Relaxed structures: CaMg2Au3

In CaMg2Au3, a fraction x of the Ca atoms was replaced by Ba. Every composition used one cell of 12 atoms with 2 of these sites, and the atoms and the lattice relaxed.

CaMg2Au3 (P4/mmm), relaxed in r2SCAN (our DFT code):
{"group": "P4/mmm", "cell": {"a": 3.368, "c": 10.268}, "sites": [["Au", "1d", 0.5, 0.5, 0.5], ["Au", "2h", 0.5, 0.5, 0.1983], ["Ca", "1a", 0, 0, 0], ["Mg", "2g", 0, 0, 0.3458]]}

CaMg2Au3 (P4/mmm), relaxed in PBEsol (our DFT code):
{"group": "P4/mmm", "cell": {"a": 3.352, "c": 10.189}, "sites": [["Au", "1d", 0.5, 0.5, 0.5], ["Au", "2h", 0.5, 0.5, 0.1973], ["Ca", "1a", 0, 0, 0], ["Mg", "2g", 0, 0, 0.345]]}

CaMg2Au3 (P4/mmm), relaxed in mBEEF (VASP):
{"group": "P4/mmm", "cell": {"a": 3.359, "c": 10.215}, "sites": [["Au", "1d", 0.5, 0.5, 0.5], ["Au", "2h", 0.5, 0.5, 0.2029], ["Ca", "1a", 0, 0, 0], ["Mg", "2g", 0, 0, 0.3469]]}

CaMg2Au3 (P4/mmm), relaxed in HSE06 (our DFT code):
{"group": "P4/mmm", "cell": {"a": 3.392, "c": 10.312}, "sites": [["Au", "1d", 0.5, 0.5, 0.5], ["Au", "2h", 0.5, 0.5, 0.1997], ["Ca", "1a", 0, 0, 0], ["Mg", "2g", 0, 0, 0.3457]]}

BaCaMg4Au6 (I4/mmm), relaxed in PBEsol (our DFT code):
{"group": "I4/mmm", "cell": {"a": 4.825, "c": 20.805}, "sites": [["Au", "4d", 0, 0.5, 0.25], ["Au", "8g", 0, 0.5, 0.1059], ["Ba", "2a", 0, 0, 0], ["Ca", "2b", 0, 0, 0.5], ["Mg", "4e", 0, 0, 0.1766], ["Mg", "4e", 0, 0, 0.3273]]}

BaCaMg4Au6 (I4/mmm), relaxed in mBEEF (VASP):
{"group": "I4/mmm", "cell": {"a": 4.843, "c": 20.812}, "sites": [["Au", "4d", 0, 0.5, 0.25], ["Au", "8g", 0, 0.5, 0.1084], ["Ba", "2a", 0, 0, 0], ["Ca", "2b", 0, 0, 0.5], ["Mg", "4e", 0, 0, 0.1776], ["Mg", "4e", 0, 0, 0.3269]]}

BaCaMg4Au6 (I4/mmm), relaxed in HSE06 (our DFT code):
{"group": "I4/mmm", "cell": {"a": 4.902, "c": 21.0}, "sites": [["Au", "4d", 0, 0.5, 0.25], ["Au", "8g", 0, 0.5, 0.1071], ["Ba", "2a", 0, 0, 0], ["Ca", "2b", 0, 0, 0.5], ["Mg", "4e", 0, 0, 0.1771], ["Mg", "4e", 0, 0, 0.328]]}

BaMg2Au3 (P4/mmm), relaxed in r2SCAN (our DFT code):
{"group": "P4/mmm", "cell": {"a": 3.455, "c": 10.829}, "sites": [["Au", "1d", 0.5, 0.5, 0.5], ["Au", "2h", 0.5, 0.5, 0.2238], ["Ba", "1a", 0, 0, 0], ["Mg", "2g", 0, 0, 0.3544]]}

BaMg2Au3 (P4/mmm), relaxed in PBEsol (our DFT code):
{"group": "P4/mmm", "cell": {"a": 3.424, "c": 10.724}, "sites": [["Au", "1d", 0.5, 0.5, 0.5], ["Au", "2h", 0.5, 0.5, 0.2216], ["Ba", "1a", 0, 0, 0], ["Mg", "2g", 0, 0, 0.3533]]}

BaMg2Au3 (P4/mmm), relaxed in mBEEF (VASP):
{"group": "P4/mmm", "cell": {"a": 3.438, "c": 10.746}, "sites": [["Au", "1d", 0.5, 0.5, 0.5], ["Au", "2h", 0.5, 0.5, 0.2266], ["Ba", "1a", 0, 0, 0], ["Mg", "2g", 0, 0, 0.3549]]}
